Relaxed structures: MoW11S6Te18

A second Mo atom was put on W sites at different distances from the first, in Mo-doped W2STe3. All runs used one cell of 36 atoms, in which the atoms and the lattice relaxed.

MoW11S6Te18 (P31m), relaxed in r2SCAN+rVV10:
{"group": "P31m", "cell": {"a": 5.956, "c": 27.66}, "sites": [["Mo", "1a", 0, 0, 0.3697], ["S", "1a", 0, 0, 0.0555], ["S", "2b", "1/3", "2/3", 0.0555], ["S", "3c", 0, 0.3333, 0.9446], ["Te", "1a", 0, 0, 0.1749], ["Te", "1a", 0, 0, 0.5638], ["Te", "1a", 0, 0, 0.6968], ["Te", "2b", "1/3", "2/3", 0.1749], ["Te", "2b", "1/3", "2/3", 0.5637], ["Te", "2b", "1/3", "2/3", 0.6968], ["Te", "3c", 0, 0.3326, 0.4361], ["Te", "3c", 0, 0.3326, 0.3032], ["Te", "3c", 0, 0.3333, 0.8251], ["W", "1a", 0, 0, 0.8923], ["W", "2b", "1/3", "2/3", 0.3697], ["W", "2b", "1/3", "2/3", 0.8923], ["W", "3c", 0, 0.3334, 0.1077], ["W", "3c", 0, 0.3335, 0.6303]]}

MoW11S6Te18 (P31m), relaxed in rVV10:
{"group": "P31m", "cell": {"a": 6.052, "c": 27.74}, "sites": [["Mo", "1a", 0, 0, 0.6306], ["S", "1a", 0, 0, 0.9457], ["S", "2b", "1/3", "2/3", 0.9457], ["S", "3c", 0, 0.6667, 0.0542], ["Te", "1a", 0, 0, 0.302], ["Te", "1a", 0, 0, 0.4369], ["Te", "1a", 0, 0, 0.8249], ["Te", "2b", "1/3", "2/3", 0.302], ["Te", "2b", "1/3", "2/3", 0.437], ["Te", "2b", "1/3", "2/3", 0.8249], ["Te", "3c", 0, 0.6667, 0.175], ["Te", "3c", 0, 0.6674, 0.698], ["Te", "3c", 0, 0.6674, 0.5632], ["W", "1a", 0, 0, 0.1068], ["W", "2b", "1/3", "2/3", 0.1068], ["W", "2b", "1/3", "2/3", 0.6306], ["W", "3c", 0, 0.6663, 0.3695], ["W", "3c", 0, 0.6666, 0.8932]]}

MoW5S3Te9 (P3), close pair, relaxed in r2SCAN+rVV10:
{"group": "P3", "cell": {"a": 5.956, "c": 27.653}, "sites": [["Mo", "1a", 0, 0, 0.3696], ["Mo", "1b", "1/3", "2/3", 0.3696], ["S", "1a", 0, 0, 0.0554], ["S", "1b", "1/3", "2/3", 0.0554], ["S", "1c", "2/3", "1/3", 0.0554], ["S", "3d", 0.3333, 0, 0.9447], ["Te", "1a", 0, 0, 0.1748], ["Te", "1a", 0, 0, 0.564], ["Te", "1a", 0, 0, 0.6967], ["Te", "1b", "1/3", "2/3", 0.1748], ["Te", "1b", "1/3", "2/3", 0.5637], ["Te", "1b", "1/3", "2/3", 0.6969], ["Te", "1c", "2/3", "1/3", 0.1748], ["Te", "1c", "2/3", "1/3", 0.5637], ["Te", "1c", "2/3", "1/3", 0.6969], ["Te", "3d", 0, 0.3333, 0.8252], ["Te", "3d", 0.0007, 0.3333, 0.3032], ["Te", "3d", 0.0007, 0.3333, 0.436], ["W", "1a", 0, 0, 0.8925], ["W", "1b", "1/3", "2/3", 0.8925], ["W", "1c", "2/3", "1/3", 0.3696], ["W", "1c", "2/3", "1/3", 0.8924], ["W", "3d", 0.3334, 0, 0.1076], ["W", "3d", 0.3344, 0.0001, 0.6303]]}

MoW5S3Te9 (P3), close pair, relaxed in rVV10:
{"group": "P3", "cell": {"a": 6.052, "c": 27.721}, "sites": [["Mo", "1a", 0, 0, 0.3694], ["Mo", "1b", "1/3", "2/3", 0.3694], ["S", "1a", 0, 0, 0.0542], ["S", "1b", "1/3", "2/3", 0.0542], ["S", "1c", "2/3", "1/3", 0.0542], ["S", "3d", 0.3334, 0, 0.9459], ["Te", "1a", 0, 0, 0.1751], ["Te", "1a", 0, 0, 0.5633], ["Te", "1a", 0, 0, 0.6978], ["Te", "1b", "1/3", "2/3", 0.1751], ["Te", "1b", "1/3", "2/3", 0.5629], ["Te", "1b", "1/3", "2/3", 0.6981], ["Te", "1c", "2/3", "1/3", 0.1752], ["Te", "1c", "2/3", "1/3", 0.5627], ["Te", "1c", "2/3", "1/3", 0.6983], ["Te", "3d", 0, 0.3333, 0.825], ["Te", "3d", 0.0007, 0.3333, 0.302], ["Te", "3d", 0.0007, 0.3333, 0.4367], ["W", "1a", 0, 0, 0.8933], ["W", "1b", "1/3", "2/3", 0.8933], ["W", "1c", "2/3", "1/3", 0.3694], ["W", "1c", "2/3", "1/3", 0.8933], ["W", "3d", 0.3334, 0.0001, 0.1068], ["W", "3d", 0.3352, 0.0007, 0.6305]]}

MoW5S3Te9 (Cm), far pair, relaxed in r2SCAN+rVV10:
{"group": "Cm", "cell": {"a": 5.956, "b": 10.316, "c": 27.657, "beta": 90.01}, "sites": [["Mo", "2a", 0.3336, 0, 0.6303], ["Mo", "2a", 0.4996, 0.5, 0.3697], ["S", "2a", 0.3338, 0, 0.9446], ["S", "2a", 0.4996, 0.5, 0.0554], ["S", "4b", 0.3338, 0.3333, 0.9446], ["S", "4b", 0.4997, 0.1667, 0.0554], ["Te", "2a", 0.0008, 0, 0.5639], ["Te", "2a", 0.0009, 0, 0.6967], ["Te", "2a", 0.3324, 0, 0.3033], ["Te", "2a", 0.3325, 0, 0.4361], ["Te", "2a", 0.3337, 0, 0.8251], ["Te", "2a", 0.4997, 0.5, 0.1749], ["Te", "4b", 0.3334, 0.3337, 0.3033], ["Te", "4b", 0.3335, 0.3337, 0.4362], ["Te", "4b", 0.3337, 0.3333, 0.8251], ["Te", "4b", 0.4997, 0.1663, 0.5638], ["Te", "4b", 0.4997, 0.1667, 0.1749], ["Te", "4b", 0.4998, 0.1663, 0.6967], ["W", "2a", 0.0004, 0, 0.8923], ["W", "2a", 0.333, 0, 0.1077], ["W", "4b", 0.0004, 0.3333, 0.8923], ["W", "4b", 0.333, 0.3333, 0.1077], ["W", "4b", 0.3334, 0.3333, 0.6303], ["W", "4b", 0.4998, 0.1668, 0.3697]]}

MoW5S3Te9 (Cm), far pair, relaxed in rVV10:
{"group": "Cm", "cell": {"a": 6.053, "b": 10.483, "c": 27.715, "beta": 90.03}, "sites": [["Mo", "2a", 0.0004, 0, 0.3695], ["Mo", "2a", 0.1662, 0.5, 0.6305], ["S", "2a", 0.1675, 0.5, 0.9457], ["S", "2a", 0.4994, 0.5, 0.0542], ["S", "4b", 0.1675, 0.1667, 0.9458], ["S", "4b", 0.4994, 0.1667, 0.0542], ["Te", "2a", 0.167, 0.5, 0.3022], ["Te", "2a", 0.1673, 0.5, 0.8249], ["Te", "2a", 0.1673, 0.5, 0.4368], ["Te", "2a", 0.4991, 0.5, 0.5632], ["Te", "2a", 0.4994, 0.5, 0.6979], ["Te", "2a", 0.4996, 0.5, 0.1751], ["Te", "4b", 0.0003, 0.3337, 0.563], ["Te", "4b", 0.0006, 0.3337, 0.698], ["Te", "4b", 0.1658, 0.1663, 0.302], ["Te", "4b", 0.1661, 0.1663, 0.437], ["Te", "4b", 0.1673, 0.1667, 0.8248], ["Te", "4b", 0.4997, 0.1666, 0.1752], ["W", "2a", 0.0008, 0, 0.8932], ["W", "2a", 0.1661, 0.5, 0.1068], ["W", "4b", 0.0007, 0.3333, 0.8931], ["W", "4b", 0.1662, 0.1667, 0.1068], ["W", "4b", 0.167, 0.1669, 0.6305], ["W", "4b", 0.4993, 0.167, 0.3695]]}

W2STe3 (P31m), relaxed in r2SCAN+rVV10:
{"group": "P31m", "cell": {"a": 5.955, "c": 27.664}, "sites": [["S", "1a", 0, 0, 0.9446], ["S", "2b", "1/3", "2/3", 0.9446], ["S", "3c", 0, 0.6667, 0.0554], ["Te", "1a", 0, 0, 0.3031], ["Te", "1a", 0, 0, 0.4362], ["Te", "1a", 0, 0, 0.8252], ["Te", "2b", "1/3", "2/3", 0.3032], ["Te", "2b", "1/3", "2/3", 0.4362], ["Te", "2b", "1/3", "2/3", 0.8252], ["Te", "3c", 0, 0.6667, 0.1748], ["Te", "3c", 0, 0.6667, 0.5638], ["Te", "3c", 0, 0.6667, 0.6968], ["W", "1a", 0, 0, 0.1076], ["W", "1a", 0, 0, 0.6303], ["W", "2b", "1/3", "2/3", 0.1076], ["W", "2b", "1/3", "2/3", 0.6303], ["W", "3c", 0, 0.6667, 0.8924], ["W", "3c", 0, 0.6668, 0.3697]]}

W2STe3 (P31m), relaxed in rVV10:
{"group": "P31m", "cell": {"a": 6.052, "c": 27.737}, "sites": [["S", "1a", 0, 0, 0.0542], ["S", "2b", "1/3", "2/3", 0.0542], ["S", "3c", 0, 0.3333, 0.9458], ["Te", "1a", 0, 0, 0.1751], ["Te", "1a", 0, 0, 0.563], ["Te", "1a", 0, 0, 0.6982], ["Te", "2b", "1/3", "2/3", 0.1751], ["Te", "2b", "1/3", "2/3", 0.5631], ["Te", "2b", "1/3", "2/3", 0.6981], ["Te", "3c", 0, 0.3333, 0.3019], ["Te", "3c", 0, 0.3334, 0.8249], ["Te", "3c", 0, 0.3334, 0.4369], ["W", "1a", 0, 0, 0.3694], ["W", "1a", 0, 0, 0.8931], ["W", "2b", "1/3", "2/3", 0.3694], ["W", "2b", "1/3", "2/3", 0.8931], ["W", "3c", 0, 0.3329, 0.6306], ["W", "3c", 0, 0.3333, 0.1069]]}
